Relaxed structures: LaPd3S4

In LaPd3S4, one S atom in 16 was replaced by P, Cl or Te. All runs used one cell of 32 atoms, in which the atoms and the lattice relaxed.

LaPd3S4 (Pm-3n), relaxed in r2SCAN (VASP):
{"group": "Pm-3n", "cell": {"a": 6.765}, "sites": [["La", "2a", 0, 0, 0], ["Pd", "6c", 0, 0.5, 0.25], ["S", "8e", 0.25, 0.25, 0.25]]}

LaPd3S4 (Pm-3n), relaxed in PBEsol (Quantum ESPRESSO):
{"group": "Pm-3n", "cell": {"a": 6.688}, "sites": [["La", "2a", 0, 0, 0], ["Pd", "6c", 0, 0.5, 0.25], ["S", "8e", 0.25, 0.25, 0.25]]}

LaPd3S4 (Pm-3n), relaxed in GAM (VASP):
{"group": "Pm-3n", "cell": {"a": 6.876}, "sites": [["La", "2a", 0, 0, 0], ["Pd", "6c", 0, 0.5, 0.25], ["S", "8e", 0.25, 0.25, 0.25]]}

P substituting for S in LaPd3S4 (Pm-3n), 1 in 16, relaxed in r2SCAN (VASP):
{"group": "R32", "cell": {"a": 9.564, "c": 23.435}, "sites": [["La", "6c", 0, 0, 0.1249], ["La", "6c", 0, 0, 0.3748], ["P", "3b", 0, 0, 0.5], ["Pd", "9d", 0, 0.2501, 0], ["Pd", "9e", 0, 0.2461, 0.5], ["Pd", "18f", 0.0031, 0.7514, 0.2497], ["S", "3a", 0, 0, 0], ["S", "6c", 0, 0, 0.2491], ["S", "9d", 0, 0.4991, 0], ["S", "9e", 0, 0.5028, 0.5], ["S", "18f", 0.0008, 0.5005, 0.2498]]}

P substituting for S in LaPd3S4 (Pm-3n), 1 in 16, relaxed in PBEsol (Quantum ESPRESSO):
{"group": "R32", "cell": {"a": 9.453, "c": 23.184}, "sites": [["La", "6c", 0, 0, 0.1257], ["La", "6c", 0, 0, 0.3752], ["P", "3a", 0, 0, 0], ["Pd", "9d", 0, 0.2473, 0], ["Pd", "9e", 0, 0.2501, 0.5], ["Pd", "18f", 0.0035, 0.7515, 0.7496], ["S", "3b", 0, 0, 0.5], ["S", "6c", 0, 0, 0.251], ["S", "9d", 0, 0.5027, 0], ["S", "9e", 0, 0.4992, 0.5], ["S", "18f", 0.0011, 0.5004, 0.7498]]}

Cl substituting for S in LaPd3S4 (Pm-3n), 1 in 16, relaxed in r2SCAN (VASP):
{"group": "R32", "cell": {"a": 9.562, "c": 23.636}, "sites": [["Cl", "3b", 0, 0, 0.5], ["La", "6c", 0, 0, 0.1242], ["La", "6c", 0, 0, 0.3708], ["Pd", "9d", 0, 0.25, 0], ["Pd", "9e", 0, 0.2632, 0.5], ["Pd", "18f", 0.0044, 0.7501, 0.2494], ["S", "3a", 0, 0, 0], ["S", "6c", 0, 0, 0.2489], ["S", "9d", 0, 0.4998, 0], ["S", "9e", 0, 0.5077, 0.5], ["S", "18f", 0.0022, 0.4983, 0.2504]]}

Cl substituting for S in LaPd3S4 (Pm-3n), 1 in 16, relaxed in PBEsol (Quantum ESPRESSO):
{"group": "R32", "cell": {"a": 9.453, "c": 23.346}, "sites": [["Cl", "3a", 0, 0, 0], ["La", "6c", 0, 0, 0.1289], ["La", "6c", 0, 0, 0.3758], ["Pd", "9d", 0, 0.2616, 0], ["Pd", "9e", 0, 0.2497, 0.5], ["Pd", "18f", 0.0047, 0.7505, 0.7494], ["S", "3b", 0, 0, 0.5], ["S", "6c", 0, 0, 0.251], ["S", "9d", 0, 0.5074, 0], ["S", "9e", 0, 0.4995, 0.5], ["S", "18f", 0.0023, 0.4986, 0.7503]]}

Te substituting for S in LaPd3S4 (Pm-3n), 1 in 16, relaxed in r2SCAN (VASP):
{"group": "R32", "cell": {"a": 9.559, "c": 24.004}, "sites": [["La", "6c", 0, 0, 0.133], ["La", "6c", 0, 0, 0.3766], ["Pd", "9d", 0, 0.2699, 0], ["Pd", "9e", 0, 0.2505, 0.5], ["Pd", "18f", 0.0081, 0.7503, 0.7494], ["S", "3b", 0, 0, 0.5], ["S", "6c", 0, 0, 0.2535], ["S", "9d", 0, 0.5182, 0], ["S", "9e", 0, 0.501, 0.5], ["S", "18f", 0.0006, 0.4939, 0.7508], ["Te", "3a", 0, 0, 0]]}

Te substituting for S in LaPd3S4 (Pm-3n), 1 in 16, relaxed in PBEsol (Quantum ESPRESSO):
{"group": "R32", "cell": {"a": 9.444, "c": 23.774}, "sites": [["La", "6c", 0, 0, 0.1231], ["La", "6c", 0, 0, 0.3668], ["Pd", "9d", 0, 0.2501, 0], ["Pd", "9e", 0, 0.273, 0.5], ["Pd", "18f", 0.0108, 0.7516, 0.2492], ["S", "3a", 0, 0, 0], ["S", "6c", 0, 0, 0.2462], ["S", "9d", 0, 0.5002, 0], ["S", "9e", 0, 0.5211, 0.5], ["S", "18f", 0.0014, 0.4936, 0.2507], ["Te", "3b", 0, 0, 0.5]]}

Te substituting for S in LaPd3S4 (Pm-3n), 1 in 16, relaxed in GAM (VASP):
{"group": "R32", "cell": {"a": 9.736, "c": 24.32}, "sites": [["La", "6c", 0, 0, 0.1236], ["La", "6c", 0, 0, 0.3664], ["Pd", "9d", 0, 0.2501, 0], ["Pd", "9e", 0, 0.2692, 0.5], ["Pd", "18f", 0.0065, 0.7496, 0.2493], ["S", "3a", 0, 0, 0], ["S", "6c", 0, 0, 0.2466], ["S", "9d", 0, 0.5008, 0], ["S", "9e", 0, 0.5168, 0.5], ["S", "18f", 0.0004, 0.4949, 0.2508], ["Te", "3b", 0, 0, 0.5]]}
